Relaxed structures: PbBr2

Sheets with different numbers of (0001) layers were taken from layered PbBr2, stacked as in the bulk. Each sheet stands free in vacuum, and its atoms and in-plane lattice relaxed.

A sheet of PbBr2 (P3m1), 1 layer, relaxed in r2SCAN+rVV10:
3
Lattice="4.3849 0 0 -2.1924 3.7974 0 0 0 16.4005" pbc="T T F"
Br 0 0 6.513
Pb 0 2.532 8.2
Br 2.192 1.266 9.887

A sheet of PbBr2 (P3m1), 1 layer, relaxed in rVV10:
3
Lattice="4.4174 0 0 -2.2087 3.8256 0 0 0 16.4005" pbc="T T F"
Br 0 0 6.469
Pb 0 2.55 8.2
Br 2.209 1.275 9.932

A sheet of PbBr2 (P3m1), 2 layers, relaxed in r2SCAN+rVV10:
6
Lattice="4.3894 0 0 -2.1947 3.8013 0 0 0 22.5778" pbc="T T F"
Br 0 0 6.443
Pb 0 2.534 8.126
Br 2.195 1.267 9.807
Br 0 0 12.773
Pb 0 2.534 14.454
Br 2.195 1.267 16.137

A sheet of PbBr2 (P3m1), 2 layers, relaxed in rVV10:
6
Lattice="4.4298 0 0 -2.2149 3.8363 0 0 0 22.5778" pbc="T T F"
Br 0 0 6.439
Pb 0 2.558 8.162
Br 2.215 1.279 9.882
Br 0 0 12.698
Pb 0 2.558 14.418
Br 2.215 1.279 16.141

A sheet of PbBr2 (P3m1), 4 layers, relaxed in r2SCAN+rVV10:
12
Lattice="4.4046 0 0 -2.2023 3.8145 0 0 0 34.9626" pbc="T T F"
Br 0 0 6.416
Pb 0 2.543 8.089
Br 2.202 1.272 9.759
Br 0 0 12.69
Pb 0 2.543 14.358
Br 2.202 1.272 16.021
Br 0 2.543 18.933
Pb 0 0 20.599
Br 2.202 1.272 22.265
Br 0 0 25.199
Pb 0 2.543 26.868
Br 2.202 1.272 28.542

A sheet of PbBr2 (P3m1), 4 layers, relaxed in rVV10:
12
Lattice="4.4429 0 0 -2.2215 3.8477 0 0 0 34.9626" pbc="T T F"
Br 0 0 6.429
Pb 0 2.565 8.143
Br 2.221 1.283 9.855
Br 0 0 12.655
Pb 0 2.565 14.365
Br 2.221 1.283 16.071
Br 0 2.565 18.878
Pb 0 0 20.586
Br 2.221 1.283 22.293
Br 0 0 25.109
Pb 0 2.565 26.819
Br 2.221 1.283 28.535
